Hexagonal ScZrSnN from first principles

This crystal was built from ScTiSnN (P63mc) by replacing Ti by Zr.

The geometry is from r2SCAN (our DFT code, 500 eV cutoff) under symmetry constraints. Values from PBEsol (our DFT code) and the machine-learned potential MACE-MPA-0 follow a separate relaxation.

Computing times, on virtual CPUs of a shared AMD EPYC server
Method | k-points | One run
r2SCAN (our DFT code) | 13×13×3 | 63 s on 1 CPU
PBEsol (our DFT code) | 13×13×3 | 34 s on 1 CPU
mBEEF (VASP) | 13×13×3 | not given
MS2 (VASP) | 13×13×3 | not given
HSE06 (our DFT code) | 11×11×3 | 2.5 min on 6 CPUs
MACE-MPA-0 | n/a | under 1 s on 1 CPU
One run is the wall time to compute the 8-atom cell from scratch, at fixed geometry with those k-points, plus any analysis of its bands, orbitals and charges, which differs between methods.

The resistivity is only the part that phonons cause in a perfect, ordered crystal, by the Boltzmann equation with harmonic phonons and no thermal expansion. In tests, half of 74 compounds measured 1.1 to 2 times r2SCAN's value, or 1.2 to 2.1 times PBEsol's, in part from their defects. A quarter measured more, carbides often several times as much, and a few about a third less than was computed. The mean over directions is the inverse of the mean conductivity, and is near a polycrystal's value. The density of states is a broadened average over interpolated bands, and can be 20% or more from the value at the Fermi level itself.

Hexagonal, P63mc (No. 186), with a = 3.288 Å, c = 14.580 Å
N 2a (0, 0, 0.4239)
Sc 2b (1/3, 2/3, 0.0020)
Zr 2b (1/3, 2/3, 0.3339)
Sn 2b (2/3, 1/3, 0.1683)

Property | r2SCAN | PBEsol | MACE-MPA-0
Formation energy (eV/atom) | −1.344 | −1.366 | −1.244
Volume per atom (Å³) | 17.06 | 16.64 | 17.23
Resistivity from phonons at 300 K (mean over directions), in μΩ cm | 22.6 | 20.3 | n/a
Bulk modulus (GPa) | n/a | 134 | 135
Density of states at E_F (states/eV per atom) | 0.38 | 0.40 | n/a
Shear modulus (GPa) | n/a | 82 | 76
Debye temperature from elasticity (K) | n/a | 452 | 439

It has no band gap in r2SCAN, and the states at the Fermi level are mainly Zr d and Sc d. It has none in HSE06 either.

At 0 K, r2SCAN finds no imaginary vibration in a supercell of 400 atoms.